Crystal record: NbPd3Au5 (Imm2)

NbPd3Au5 was built from NbPd8 (I4/mmm) by replacing 62.5% of the Pd by Au in an ordered pattern.

Method
r2SCAN: meta-GGA DFT (VASP), gave the structure
PBEsol: plane-wave DFT (Quantum ESPRESSO), relaxed for itself
PET-OMAD-S: machine-learned potential, relaxed for itself

Computing times, on virtual CPUs of a shared Intel Xeon server
Method | k-points | One run
r2SCAN (VASP) | 9×9×9 | not given
r2SCAN (GPAW) | 9×9×9 | 16 min on 8 CPUs
PBEsol (Quantum ESPRESSO) | 9×9×9 | not given
MS1 (VASP) | 9×9×9 | not given
PET-OMAD-S | n/a | under 1 s on 1 CPU
PBEsol+DMFT (w2dynamics) | 10×10×10 | not given
One run is the wall time to compute the 9-atom cell from scratch, at fixed geometry with those k-points, plus any analysis of its bands, orbitals and charges, which differs between methods. DMFT's k-points and times are for primitive cells, which can have fewer atoms, and one run covers its bands and all the iterations of its loop.

The density of states is a broadened average over interpolated bands, and can be 20% or more from the value at the Fermi level itself.

Structure
data_NbPd3Au5
_symmetry_space_group_name_H-M 'Imm2'
_symmetry_Int_Tables_number 44
_cell_length_a 3.955
_cell_length_b 8.797
_cell_length_c 8.597
_cell_angle_alpha 90
_cell_angle_beta 90
_cell_angle_gamma 90
loop_
_atom_site_label
_atom_site_fract_x
_atom_site_fract_y
_atom_site_fract_z
Nb1 0 0 0.0024
Au1 0 0.3345 0.3343
Pd1 0 0.3429 0.6564
Au2 0 0.3321 0.0029
Au3 0 0 0.3303
Pd2 0 0 0.6802

Properties
Property | r2SCAN | PBEsol | PET-OMAD-S
Formation energy (eV/atom) | −0.161 | −0.167 | −0.189
Volume per atom (Å³) | 16.62 | 16.12 | 16.08
Bulk modulus (GPa) | n/a | n/a | 179
Density of states within 0.4 eV of E_F (states/eV per atom) | 0.65 | 0.66 | n/a

It has no band gap in r2SCAN, and the states at the Fermi level are mainly Nb d, Pd d and Au d. Dynamical mean-field theory (PBEsol+DMFT in w2dynamics; U = 3 eV and J = 0.48 eV on Nb d; U = 5.1 eV and J = 0.7 eV on Pd d) describes the paramagnet at 600 K. Such results depend on U and J. The paramagnet is a Fermi liquid. It has a mass enhancement of 1.2 and no large unscreened d moment.

Stability
At 0 K, PET-OMAD-S finds no imaginary vibration in a supercell of 72 atoms.